Relaxed structures: GeSiN2O

In GeSiN2O, one Si atom in 6 was replaced by Ga or Sb. All runs used one cell of 30 atoms, in which the atoms and the lattice relaxed.

Ga substituting for Si in GeSiN2O (Cm), 1 in 6, spin-polarized, relaxed in PBEsol (VASP):
30
Lattice="-2.8517 -4.5893 -5.0397 -2.8647 4.6213 -5.0615 5.6764 0.0039 -5.028" pbc="T T T"
O 0.97 0.019 -11.566
Si 0.81 1.62 -11.262
Si 0.839 -1.576 -11.222
N 0.755 1.926 -9.57
N 0.752 -1.882 -9.526
O -1.443 0.009 -9.05
Ge 1.979 -2.962 -8.704
Ge -0.865 -1.621 -8.707
Ge -0.85 1.641 -8.728
Ge 1.973 2.965 -8.665
N -0.565 2.035 -6.983
N -3.584 2.466 -6.991
N 2.153 -2.514 -6.916
N -3.499 -2.425 -6.905
N -0.67 -1.984 -6.907
N 2.184 2.49 -6.888
O 1.157 -0.015 -6.488
Si -1.976 -2.933 -6.22
Si 0.868 -1.594 -6.18
Si 0.888 1.573 -6.183
Ga -1.942 3.051 -6.192
N -2.092 -2.697 -4.516
N 0.762 -1.917 -4.491
N 0.753 1.892 -4.488
N -2.061 2.775 -4.357
O -1.444 0.006 -3.9
O 4.228 -0.015 -3.872
Ge -0.855 -1.647 -3.666
Ge -0.849 1.648 -3.624
O 1.084 0.149 -1.696

Sb substituting for Si in GeSiN2O (Cm), 1 in 6, spin-polarized, relaxed in PBEsol (VASP):
30
Lattice="-2.7561 -4.5787 -4.9848 -2.8881 4.7718 -5.0862 5.6682 -0.0259 -5.0485" pbc="T T T"
O 1.04 0.146 -11.533
Si 0.863 1.757 -11.268
Si 0.882 -1.448 -11.185
N 0.731 2.024 -9.577
N 0.813 -1.836 -9.495
O -1.432 0.031 -9.176
Ge -0.87 1.654 -8.798
Ge 2.035 -2.955 -8.696
Ge -0.812 -1.556 -8.69
Ge 1.893 3.066 -8.636
N -0.593 1.836 -7.004
N -3.509 2.676 -6.953
N 2.223 -2.537 -6.908
N -0.6 -1.839 -6.875
N 2.106 2.626 -6.865
N -3.459 -2.269 -6.845
O 1.35 0.007 -6.408
Si -1.933 -2.756 -6.21
Si 0.973 -1.569 -6.158
Si 0.914 1.566 -6.179
Sb -1.723 3.33 -6.146
N -2.006 -2.709 -4.488
N 0.821 -1.939 -4.465
N 0.678 1.954 -4.508
N -2.155 2.707 -4.284
O 4.263 -0.053 -3.937
O -1.431 -0.006 -3.886
Ge -0.787 -1.633 -3.625
Ge -0.869 1.633 -3.559
O 0.918 0.355 -1.975
